Relaxed structures: GaAlS3

One point defect at a time was put into GaAlS3: Ga-on-Al antisite; S vacancy (next to 3 Al and 1 Ga); Al interstitial. The perfect cell has 30 atoms. Its lattice was held, and the atoms relaxed.

A neutral Ga-on-Al antisite in GaAlS3 (C2/m), 30-atom cell, relaxed in PBE (GPAW):
30
Lattice="1.6594 -3.6572 -6.8611 7.762 1.8286 0.0982 -1.6594 -7.3144 6.8611" pbc="T T T"
S 4.212 -3.657 -6.031
Ga 7.734 -1.821 -5.372
S 5.997 -5.514 -3.755
S 6.004 -1.8 -3.762
S 3.394 -3.656 -2.932
Al 5.777 -7.324 -2.06
Al 5.776 0.01 -2.062
Ga 5.759 -3.66 -1.966
S 8.222 -3.661 -1.894
S 8.19 0.002 -1.853
Ga 1.656 -7.316 -1.287
Ga 1.646 -3.657 -1.288
S 5.137 -5.536 -0.611
S 5.137 -1.781 -0.617
S 2.552 -7.314 0.83
S 2.547 -3.657 0.828
S -0.307 -9.144 1.533
S -0.32 -5.486 1.494
Ga 6.08 -5.496 1.505
S -0.32 -1.826 1.524
Ga 6.069 -1.825 1.506
Al 1.987 -9.142 2.282
Al 1.969 -5.486 2.274
Al 1.974 -1.829 2.277
S 4.343 -5.485 3.109
S 1.752 -7.31 3.939
S 1.755 -3.663 3.936
S 6.536 -3.655 4.999
Ga -0.011 -7.313 5.574
S 3.523 -5.484 6.212

A neutral S vacancy (next to 3 Al and 1 Ga) in GaAlS3 (C2/m), 30-atom cell, relaxed in PBE (GPAW):
29
Lattice="1.6594 -3.6572 -6.8611 7.762 1.8286 0.0982 -1.6594 -7.3144 6.8611" pbc="T T T"
S 4.237 -3.609 -6.039
Ga 7.179 -1.921 -4.742
S 6.045 -5.464 -3.793
S 3.503 -3.6 -2.969
Al 5.777 -7.359 -2.03
Al 5.811 -3.802 -1.979
S 8.229 -3.648 -1.903
S 8.207 0.005 -1.91
Al 5.773 0.205 -1.854
Ga 1.7 -7.327 -1.338
Ga 1.693 -3.636 -1.323
S 5.33 -1.829 -0.752
S 5.186 -9.057 -0.558
S 5.174 -5.526 -0.614
S 2.539 -7.365 0.826
S 2.599 -3.651 0.792
S -0.272 -5.495 1.498
Ga 6.143 -5.52 1.517
Ga 6.204 -1.763 1.48
S -0.332 -1.696 1.482
S 7.275 -7.47 1.554
Al 1.642 -9.136 2.161
Al 1.912 -1.821 2.211
Al 2.015 -5.497 2.251
S 4.371 -5.513 3.104
S 1.844 -7.377 3.895
S 1.793 -3.639 3.896
S 6.574 -3.663 4.961
Ga 0.036 -7.313 5.544

A neutral Al interstitial in GaAlS3 (C2/m), 30-atom cell, relaxed in PBE (GPAW):
31
Lattice="1.6594 -3.6572 -6.8611 7.762 1.8286 0.0982 -1.6594 -7.3144 6.8611" pbc="T T T"
S 4.164 -3.718 -6.096
Ga 7.772 -1.848 -5.466
Al 3.701 -1.894 -4.642
S 6.058 -1.869 -3.871
S 5.841 -5.657 -3.685
S 3.469 -3.675 -3.018
Al 5.837 -3.787 -2.236
Al 5.672 -7.381 -1.992
S 8.214 -3.613 -1.921
S 8.184 -0.126 -1.852
Ga 1.576 -7.316 -1.308
Ga 3.15 -2.252 -1.045
S 5.144 -5.486 -0.675
S 5.645 -1.875 -0.728
Al 0.325 -3.761 -0.414
S 2.55 -7.359 0.772
S 2.347 -3.734 0.772
Ga 6.107 -5.503 1.399
S -0.296 -5.429 1.492
S -0.34 -1.945 1.513
S -0.301 -9.163 1.57
Ga 5.883 -1.875 1.674
Al 2.017 -5.585 2.304
Al 1.913 -1.889 2.312
S 4.357 -5.461 3.031
S 1.755 -7.366 3.904
S 1.684 -3.739 3.946
Al 4.193 -7.261 4.611
S 6.445 -3.663 4.963
Ga -0.114 -7.335 5.523
S 3.494 -5.58 6.166
